Relaxed structures: ZnSiO3

Biaxial strain was applied to ZnSiO3 in the (0001) plane. Positive strain is tensile. Indices refer to the conventional cell of the ordered crystal (R32). The atoms and the rest of the lattice relaxed, so that the only stress is the imposed one.

ZnSiO3 (R32), relaxed in PBE (VASP):
{"group": "R32", "cell": {"a": 4.97, "c": 12.896}, "sites": [["O", "9d", 0, 0.7323, 0], ["O", "9e", 0, 0.3615, 0.5], ["Si", "6c", 0, 0, 0.101], ["Zn", "6c", 0, 0, 0.3869]]}

ZnSiO3 (R32), -1% biaxial strain in the (0001) plane, relaxed in PBE (VASP):
{"group": "R32", "cell": {"a": 4.921, "c": 12.962}, "sites": [["O", "9d", 0, 0.7311, 0], ["O", "9e", 0, 0.3608, 0.5], ["Si", "6c", 0, 0, 0.1005], ["Zn", "6c", 0, 0, 0.3887]]}

ZnSiO3 (R32), +1% biaxial strain in the (0001) plane, relaxed in PBE (VASP):
{"group": "R32", "cell": {"a": 5.02, "c": 12.834}, "sites": [["O", "9d", 0, 0.7335, 0], ["O", "9e", 0, 0.3624, 0.5], ["Si", "6c", 0, 0, 0.1015], ["Zn", "6c", 0, 0, 0.3852]]}

ZnSiO3 (R32), +2% biaxial strain in the (0001) plane, relaxed in PBE (VASP):
{"group": "R32", "cell": {"a": 5.07, "c": 12.778}, "sites": [["O", "9d", 0, 0.7347, 0], ["O", "9e", 0, 0.3634, 0.5], ["Si", "6c", 0, 0, 0.1019], ["Zn", "6c", 0, 0, 0.3834]]}

ZnSiO3 (R32), +2% biaxial strain in the (0001) plane, other dimensions held, relaxed in PBE (VASP):
{"group": "R32", "cell": {"a": 5.07, "c": 12.896}, "sites": [["O", "9d", 0, 0.7347, 0], ["O", "9e", 0, 0.3642, 0.5], ["Si", "6c", 0, 0, 0.1017], ["Zn", "6c", 0, 0, 0.3835]]}
